Relaxed structures: TiSiO4

The amount of Al in TiSiO4 was varied, by putting it in place of one Si atom in cells of 48 and 24 atoms. In each cell the atoms and the lattice relaxed.

Al substituting for Si in TiSiO4 (Cmmm), 12.5% Al, relaxed in PBEsol (VASP):
{"group": "Fmmm", "cell": {"a": 11.211, "b": 12.501, "c": 12.59}, "sites": [["Al", "4b", 0, 0, 0.5], ["O", "8h", 0, 0.1441, 0], ["O", "8h", 0, 0.15, 0.5], ["O", "16k", 0.25, 0.106, 0.25], ["O", "16m", 0, 0.1053, 0.2515], ["O", "16n", 0.1236, 0, 0.092], ["O", "16n", 0.1342, 0, 0.4057], ["O", "16o", 0.2495, 0.1452, 0], ["O", "32p", 0.1249, 0.2496, 0.1585], ["Si", "4a", 0, 0, 0], ["Si", "8c", 0, 0.25, 0.25], ["Si", "8f", 0.25, 0.25, 0.25], ["Si", "8g", 0.2471, 0, 0], ["Ti", "16n", 0.1255, 0, 0.2536], ["Ti", "16o", 0.1247, 0.25, 0.5]]}

Al substituting for Si in TiSiO4 (Cmmm), 25% Al, relaxed in PBEsol (VASP):
{"group": "Immm", "cell": {"a": 6.269, "b": 6.292, "c": 11.276}, "sites": [["Al", "2d", 0, 0.5, 0], ["O", "4e", 0.2098, 0, 0], ["O", "4f", 0.2025, 0, 0.5], ["O", "8l", 0, 0.3106, 0.1349], ["O", "8l", 0, 0.3172, 0.3767], ["O", "8m", 0.2115, 0, 0.2502], ["Si", "2b", 0, 0.5, 0.5], ["Si", "4j", 0, 0.5, 0.2513], ["Ti", "4i", 0, 0, 0.1261], ["Ti", "4i", 0, 0, 0.3762]]}
